Relaxed structures: Pt2SSe3

One point defect at a time was put into Pt2SSe3: S vacancy; S-on-Pt antisite (next to 2 S and 4 Se). The perfect cell has 36 atoms. Its lattice was held, and the atoms relaxed.

Pt2SSe3 (Cm), relaxed in PBE+D3(BJ) (VASP):
{"group": "Cm", "cell": {"a": 11.558, "b": 3.723, "c": 6.444, "beta": 123.84}, "sites": [["Pt", "2a", 0.0019, 0.5, 0.4975], ["Pt", "2a", 0.0029, 0, 0.007], ["S", "2a", 0.1231, 0.5, 0.2906], ["Se", "2a", 0.1377, 0, 0.8031], ["Se", "2a", 0.3635, 0.5, 0.1983], ["Se", "2a", 0.3709, 0, 0.7035]]}

A neutral S vacancy in Pt2SSe3 (Cm), 36-atom cell, relaxed in PBE+D3(BJ) (VASP):
35
Lattice="-2.6408 5.5849 -5.145 2.6408 5.5849 5.145 11.5158 0 -0.9892" pbc="T T T"
Se 6.677 5.585 -4.89
Se 3.655 5.585 -4.192
Pt 7.283 3.719 -3.299
Pt 7.283 7.45 -3.299
Pt 1.531 5.585 -2.832
S 5.241 3.712 -2.003
S 5.241 7.458 -2.003
Se 7.929 5.585 -1.755
Se 7.897 1.834 -1.742
Se 7.897 9.336 -1.742
S -0.517 1.875 -1.512
S -0.511 5.585 -1.516
S -0.517 9.295 -1.512
Se 2.189 3.724 -1.282
Se 2.189 7.446 -1.282
Pt 5.759 1.889 -0.531
Pt 5.718 5.585 -0.549
Pt 5.759 9.281 -0.531
Pt 0.005 3.731 -0.032
Pt 0.005 7.438 -0.032
Se 9.338 3.758 0.296
Se 9.338 7.412 0.296
Se 12.153 5.585 0.529
Se 12.076 1.859 0.558
Se 12.076 9.311 0.558
Se 3.585 1.862 0.721
Se 3.585 9.308 0.721
Se 3.5 5.585 0.772
Se 6.33 3.843 1.124
Se 6.33 7.327 1.124
Pt 9.965 5.585 1.873
Pt 4.156 3.724 2.335
Pt 4.156 7.445 2.335
Se 4.836 5.585 3.881
Pt 2.629 5.585 5.104

A neutral S-on-Pt antisite (next to 2 S and 4 Se) in Pt2SSe3 (Cm), 36-atom cell, relaxed in PBE+D3(BJ) (VASP):
36
Lattice="-2.6408 5.5849 -5.145 2.6408 5.5849 5.145 11.5158 0 -0.9892" pbc="T T T"
Se 6.623 5.505 -4.81
Se 3.689 5.586 -4.076
Pt 7.285 7.418 -3.313
Pt 7.336 3.686 -3.223
Pt 1.508 5.621 -2.81
S 5.274 3.72 -1.995
S 5.265 7.441 -2.005
S -0.757 2.179 -1.836
Se 7.973 1.818 -1.683
Se 7.963 5.59 -1.714
Se 7.979 9.267 -1.745
S -0.54 5.669 -1.5
S -0.537 9.159 -1.511
Se 2.14 3.751 -1.283
Se 2.201 7.457 -1.239
Pt 11.43 3.763 -1.09
Pt 5.753 1.871 -0.5
Pt 5.746 5.587 -0.513
Pt 5.772 9.303 -0.523
Pt 0.041 7.418 0.039
Se 9.292 3.723 0.273
Se 9.349 7.425 0.316
Se 12.037 1.862 0.455
Se 12.102 5.505 0.593
Se 3.534 5.586 0.738
Se 3.565 9.378 0.696
Se 3.559 1.895 0.763
Se 12.252 9.172 0.773
Se 6.306 3.744 1.089
Se 6.295 7.44 1.084
Pt 9.949 5.559 1.882
Pt 4.085 7.51 2.278
Pt 4.141 3.742 2.372
S 7.902 5.585 3.161
Se 4.726 5.673 3.884
S 14.074 5.565 4.136
